Relaxed structures: CaAg2ZnF8

Films of CaAg2ZnF8 were cut with (010) or (100) faces. Each has the bulk's composition, and bare surfaces. Indices refer to the conventional cell of the ordered crystal (C2/m). The in-plane lattice was held at the bulk's, and all atoms relaxed.

CaAg2ZnF8 (C2/m), relaxed in PBEsol:
{"group": "C2/m", "cell": {"a": 7.22, "b": 6.873, "c": 6.941, "beta": 95.62}, "sites": [["Ag", "4i", 0.0094, 0.5, 0.2626], ["Ca", "2a", 0, 0, 0], ["F", "4i", 0.1926, 0.5, 0.9723], ["F", "4i", 0.2265, 0.5, 0.4816], ["F", "8j", 0.0011, 0.1899, 0.2719], ["Zn", "2c", 0, 0, 0.5]]}

The (010) surface of CaAg2ZnF8 (C2/m), 10.3 Å film, relaxed in r2SCAN:
36
Lattice="6.9444 0.0331 0 -0.6732 7.1775 0 0 0 22.4845" pbc="T T F"
F 1.549 3.477 6.62
F 4.724 3.729 6.62
F 3.389 1.423 7.618
F 2.884 5.783 7.618
Ag 1.779 0.053 7.667
F 6.812 1.314 7.681
Ca -0.336 3.587 7.722
Zn 3.136 3.603 7.664
F -0.539 5.892 7.681
Ag 4.493 7.153 7.668
F 1.601 3.632 9.182
F 4.671 3.576 9.182
F 5.049 0.071 9.979
F 1.223 7.14 9.979
Ca 0 0 11.242
Zn 3.473 0.016 11.242
F 3.404 2.049 11.243
F 0.052 2.27 11.243
Ag 4.771 3.519 11.242
Ag 1.501 3.692 11.242
F 6.219 4.94 11.241
F 2.868 5.162 11.241
F 5.049 0.07 12.506
F 1.223 7.139 12.506
F 1.6 3.635 13.303
F 4.671 3.579 13.302
Ag 1.778 0.057 14.817
F 6.811 1.318 14.804
Ca -0.337 3.591 14.763
Zn 3.136 3.607 14.82
F -0.54 5.896 14.804
Ag 4.492 7.157 14.817
F 3.388 1.427 14.867
F 2.883 5.787 14.867
F 1.548 3.481 15.865
F 4.723 3.734 15.864

The (010) surface of CaAg2ZnF8 (C2/m), 10.3 Å film, relaxed in PBEsol:
36
Lattice="6.9406 0 0 -0.707 7.1854 0 0 0 22.4845" pbc="T T F"
F 1.525 3.485 6.632
F 4.71 3.695 6.632
F 3.376 1.383 7.601
F 2.859 5.797 7.601
Ag 1.774 0.036 7.671
F 6.805 1.281 7.665
Ca -0.353 3.59 7.727
Zn 3.118 3.59 7.669
F -0.57 5.899 7.665
Ag 4.462 7.144 7.671
F 1.578 3.626 9.183
F 4.657 3.556 9.182
F 5.054 0.045 9.981
F 1.18 7.141 9.981
Ca 0 0 11.242
Zn 3.471 0 11.242
F 3.393 2.034 11.243
F 0.037 2.265 11.243
Ag 4.752 3.505 11.242
Ag 1.482 3.681 11.242
F 6.197 4.92 11.242
F 2.841 5.152 11.241
F 5.054 0.045 12.504
F 1.18 7.14 12.504
F 1.577 3.629 13.302
F 4.656 3.559 13.302
Ag 1.773 0.041 14.813
F 6.805 1.286 14.82
Ca -0.354 3.595 14.758
Zn 3.117 3.595 14.816
F -0.571 5.904 14.819
Ag 4.461 7.149 14.814
F 3.375 1.389 14.884
F 2.858 5.802 14.884
F 1.524 3.49 15.852
F 4.71 3.701 15.852
